Relaxed structures: Ir7Pt

In Ir7Pt, one Pt atom in 4 was replaced by Ga or Au. All runs used one cell of 32 atoms, in which the atoms and the lattice relaxed.

Ir7Pt (P-1), relaxed in PBE:
{"group": "P-1", "cell": {"a": 2.747, "b": 4.754, "c": 9.106, "alpha": 84.96, "beta": 81.33, "gamma": 89.99}, "sites": [["Ir", "1d", 0.5, 0, 0], ["Ir", "2i", 0.1263, 0.8776, 0.7482], ["Ir", "2i", 0.2495, 0.2495, 0.5009], ["Ir", "2i", 0.3722, 0.6257, 0.2545], ["Pt", "1c", 0, 0.5, 0]]}

Ir7Pt (P-1), relaxed in r2SCAN:
{"group": "P-1", "cell": {"a": 2.727, "b": 4.722, "c": 9.042, "alpha": 95.05, "beta": 98.67, "gamma": 90.01}, "sites": [["Ir", "1d", 0.5, 0, 0], ["Ir", "2i", 0.1256, 0.8776, 0.2518], ["Ir", "2i", 0.2495, 0.2495, 0.499], ["Ir", "2i", 0.3732, 0.6257, 0.7455], ["Pt", "1c", 0, 0.5, 0]]}

Ga substituting for Pt in Ir7Pt (P-1), 1 in 4, relaxed in PBE:
{"group": "P-1", "cell": {"a": 7.259, "b": 7.261, "c": 9.098, "alpha": 86.75, "beta": 80.12, "gamma": 81.72}, "sites": [["Ga", "1d", 0.5, 0, 0], ["Ir", "2i", 0.0301, 0.9084, 0.2516], ["Ir", "2i", 0.0618, 0.3124, 0.4999], ["Ir", "2i", 0.0942, 0.7195, 0.7474], ["Ir", "2i", 0.1255, 0.1255, 0.9993], ["Ir", "2i", 0.156, 0.5311, 0.2538], ["Ir", "2i", 0.1868, 0.9371, 0.4996], ["Ir", "2i", 0.22, 0.3431, 0.7489], ["Ir", "2i", 0.2806, 0.1574, 0.2497], ["Ir", "2i", 0.3128, 0.5607, 0.5005], ["Ir", "2i", 0.344, 0.9702, 0.7458], ["Ir", "2i", 0.3741, 0.3749, 0.0002], ["Ir", "2i", 0.407, 0.7807, 0.2538], ["Ir", "2i", 0.4373, 0.187, 0.5008], ["Ir", "2i", 0.4713, 0.5926, 0.749], ["Pt", "1c", 0, 0.5, 0], ["Pt", "2i", 0.257, 0.7567, 0]]}

Ga substituting for Pt in Ir7Pt (P-1), 1 in 4, relaxed in r2SCAN:
{"group": "P-1", "cell": {"a": 7.209, "b": 7.211, "c": 9.034, "alpha": 86.75, "beta": 80.12, "gamma": 81.71}, "sites": [["Ga", "1d", 0.5, 0, 0], ["Ir", "2i", 0.0301, 0.9085, 0.2516], ["Ir", "2i", 0.0618, 0.3124, 0.5], ["Ir", "2i", 0.0944, 0.7194, 0.7475], ["Ir", "2i", 0.1258, 0.1252, 0.9993], ["Ir", "2i", 0.1559, 0.5312, 0.2538], ["Ir", "2i", 0.1867, 0.9371, 0.4996], ["Ir", "2i", 0.2199, 0.3432, 0.7489], ["Ir", "2i", 0.2807, 0.1574, 0.2494], ["Ir", "2i", 0.3128, 0.5607, 0.5004], ["Ir", "2i", 0.3441, 0.9702, 0.7459], ["Ir", "2i", 0.3742, 0.3747, 0.0002], ["Ir", "2i", 0.4071, 0.7809, 0.2536], ["Ir", "2i", 0.4372, 0.1869, 0.501], ["Ir", "2i", 0.4714, 0.5926, 0.7491], ["Pt", "1c", 0, 0.5, 0], ["Pt", "2i", 0.2575, 0.757, 0]]}

Au substituting for Pt in Ir7Pt (P-1), 1 in 4, relaxed in PBE:
{"group": "P-1", "cell": {"a": 7.276, "b": 7.277, "c": 9.117, "alpha": 86.71, "beta": 80.15, "gamma": 81.66}, "sites": [["Au", "1d", 0.5, 0, 0], ["Ir", "2i", 0.0301, 0.9082, 0.2518], ["Ir", "2i", 0.0624, 0.3125, 0.4997], ["Ir", "2i", 0.0943, 0.7191, 0.7458], ["Ir", "2i", 0.1216, 0.1262, 0.0004], ["Ir", "2i", 0.1556, 0.5309, 0.2548], ["Ir", "2i", 0.187, 0.9376, 0.5005], ["Ir", "2i", 0.2207, 0.3424, 0.7487], ["Ir", "2i", 0.2774, 0.1593, 0.2541], ["Ir", "2i", 0.313, 0.5616, 0.4996], ["Ir", "2i", 0.3427, 0.9695, 0.7434], ["Ir", "2i", 0.3737, 0.3779, 0.0002], ["Ir", "2i", 0.4053, 0.7789, 0.2568], ["Ir", "2i", 0.4371, 0.1876, 0.5008], ["Ir", "2i", 0.4709, 0.5928, 0.7487], ["Pt", "1c", 0, 0.5, 0], ["Pt", "2i", 0.2499, 0.7496, 0.0001]]}

Au substituting for Pt in Ir7Pt (P-1), 1 in 4, relaxed in r2SCAN:
{"group": "P-1", "cell": {"a": 7.226, "b": 7.227, "c": 9.052, "alpha": 86.71, "beta": 80.15, "gamma": 81.66}, "sites": [["Au", "1d", 0.5, 0, 0], ["Ir", "2i", 0.0301, 0.9082, 0.2518], ["Ir", "2i", 0.0625, 0.3125, 0.4996], ["Ir", "2i", 0.0944, 0.719, 0.7457], ["Ir", "2i", 0.1216, 0.1261, 0.0004], ["Ir", "2i", 0.1555, 0.531, 0.2549], ["Ir", "2i", 0.187, 0.9375, 0.5007], ["Ir", "2i", 0.2206, 0.3425, 0.7488], ["Ir", "2i", 0.2773, 0.1593, 0.254], ["Ir", "2i", 0.3131, 0.5617, 0.4994], ["Ir", "2i", 0.3428, 0.9695, 0.7434], ["Ir", "2i", 0.3737, 0.3778, 0.0002], ["Ir", "2i", 0.4052, 0.779, 0.2568], ["Ir", "2i", 0.437, 0.1877, 0.5009], ["Ir", "2i", 0.471, 0.5929, 0.7488], ["Pt", "1c", 0, 0.5, 0], ["Pt", "2i", 0.25, 0.7497, 0.0001]]}
